Relaxed structures: Al2TeSe

In a sheet of Al2TeSe, a fraction x of the Al atoms was replaced by Ga. Every composition used one cell of 8 atoms with 4 of these sites, and the atoms and the in-plane lattice relaxed.

A sheet of Al3GaTe2Se2, relaxed in PBEsol (VASP):
8
Lattice="0 6.7482 0 -3.8995 0 0 0 0 17.9897" pbc="T T F"
Se -1.95 3.386 6.479
Se 0 6.735 6.511
Al 0 2.249 7.53
Ga -1.95 5.626 7.665
Al 0 2.273 10.093
Al -1.95 5.601 10.159
Te 0 0.015 11.47
Te -1.95 3.358 11.508

A sheet of AlGaTeSe, relaxed in PBEsol (VASP):
8
Lattice="0 6.7597 0 -3.9017 0 0 0 0 17.9539" pbc="T T F"
Se -1.951 3.392 6.512
Se 0 6.745 6.505
Al 0 2.235 7.515
Ga -1.951 5.658 7.69
Ga 0 2.271 9.999
Al -1.951 5.615 10.177
Te 0 0.04 11.447
Te -1.951 3.336 11.431

A sheet of AlGaTeSe, relaxed in PBE (GPAW):
8
Lattice="0 6.8821 0 -3.9692 0 0 0 0 17.9539" pbc="T T F"
Se -1.985 3.445 6.499
Se 0 6.877 6.491
Al 0 2.273 7.478
Ga -1.985 5.765 7.691
Ga 0 2.314 9.998
Al -1.985 5.713 10.217
Te -1.985 3.398 11.445
Te 0 0.038 11.458

A sheet of AlGa3Te2Se2, relaxed in PBEsol (VASP):
8
Lattice="0 6.7556 0 -3.9045 0 0 0 0 17.9181" pbc="T T F"
Se 0 0.004 6.506
Se -1.952 3.372 6.484
Ga 0 2.267 7.629
Ga -1.952 5.615 7.576
Ga -1.952 5.632 10.012
Al 0 2.252 10.109
Te -1.952 3.4 11.427
Te 0 6.733 11.394
